Relaxed structures: Ti4NbMo3Fe4

Hydrostatic pressure was applied to Ti4NbMo3Fe4. The atoms and the lattice relaxed at each pressure.

Ti4NbMo3Fe4 (P2/m), at 4 GPa, relaxed in r2SCAN (VASP):
{"group": "P2/m", "cell": {"a": 5.107, "b": 5.108, "c": 6.588, "beta": 90.08}, "sites": [["Fe", "4o", 0.2534, 0.2511, 0.2515], ["Mo", "1d", 0.5, 0, 0], ["Mo", "1f", 0, 0.5, 0.5], ["Mo", "1h", 0.5, 0.5, 0.5], ["Nb", "1a", 0, 0, 0], ["Ti", "2m", 0.2521, 0, 0.6126], ["Ti", "2n", 0.2532, 0.5, 0.8812]]}

Ti4NbMo3Fe4 (P2/m), at 4 GPa, relaxed in PBEsol (VASP):
{"group": "P2/m", "cell": {"a": 5.058, "b": 5.042, "c": 6.602, "beta": 90.12}, "sites": [["Fe", "4o", 0.2468, 0.2511, 0.2487], ["Mo", "1b", 0, 0.5, 0], ["Mo", "1c", 0, 0, 0.5], ["Mo", "1e", 0.5, 0.5, 0], ["Nb", "1g", 0.5, 0, 0.5], ["Ti", "2m", 0.2478, 0, 0.8864], ["Ti", "2n", 0.2463, 0.5, 0.6194]]}

Ti4NbMo3Fe4 (P2/m), at 8 GPa, relaxed in r2SCAN (VASP):
{"group": "P2/m", "cell": {"a": 5.079, "b": 5.075, "c": 6.553, "beta": 90.09}, "sites": [["Fe", "4o", 0.2468, 0.2511, 0.2487], ["Mo", "1b", 0, 0.5, 0], ["Mo", "1c", 0, 0, 0.5], ["Mo", "1e", 0.5, 0.5, 0], ["Nb", "1g", 0.5, 0, 0.5], ["Ti", "2m", 0.248, 0, 0.8872], ["Ti", "2n", 0.2469, 0.5, 0.6187]]}

Ti4NbMo3Fe4 (P2/m), at 8 GPa, relaxed in PBEsol (VASP):
{"group": "P2/m", "cell": {"a": 5.032, "b": 5.01, "c": 6.565, "beta": 90.14}, "sites": [["Fe", "4o", 0.247, 0.2511, 0.2488], ["Mo", "1b", 0, 0.5, 0], ["Mo", "1c", 0, 0, 0.5], ["Mo", "1e", 0.5, 0.5, 0], ["Nb", "1g", 0.5, 0, 0.5], ["Ti", "2m", 0.2479, 0, 0.8862], ["Ti", "2n", 0.2464, 0.5, 0.6193]]}

Ti4NbMo3Fe4 (P2/m), at 16 GPa, relaxed in r2SCAN (VASP):
{"group": "P2/m", "cell": {"a": 5.028, "b": 5.016, "c": 6.489, "beta": 90.12}, "sites": [["Fe", "4o", 0.2471, 0.251, 0.2489], ["Mo", "1b", 0, 0.5, 0], ["Mo", "1c", 0, 0, 0.5], ["Mo", "1e", 0.5, 0.5, 0], ["Nb", "1g", 0.5, 0, 0.5], ["Ti", "2m", 0.2481, 0, 0.8868], ["Ti", "2n", 0.247, 0.5, 0.6186]]}

Ti4NbMo3Fe4 (P2/m), at 16 GPa, relaxed in PBEsol (VASP):
{"group": "P2/m", "cell": {"a": 4.985, "b": 4.953, "c": 6.499, "beta": 90.17}, "sites": [["Fe", "4o", 0.2474, 0.251, 0.249], ["Mo", "1b", 0, 0.5, 0], ["Mo", "1c", 0, 0, 0.5], ["Mo", "1e", 0.5, 0.5, 0], ["Nb", "1g", 0.5, 0, 0.5], ["Ti", "2m", 0.248, 0, 0.886], ["Ti", "2n", 0.2465, 0.5, 0.6191]]}
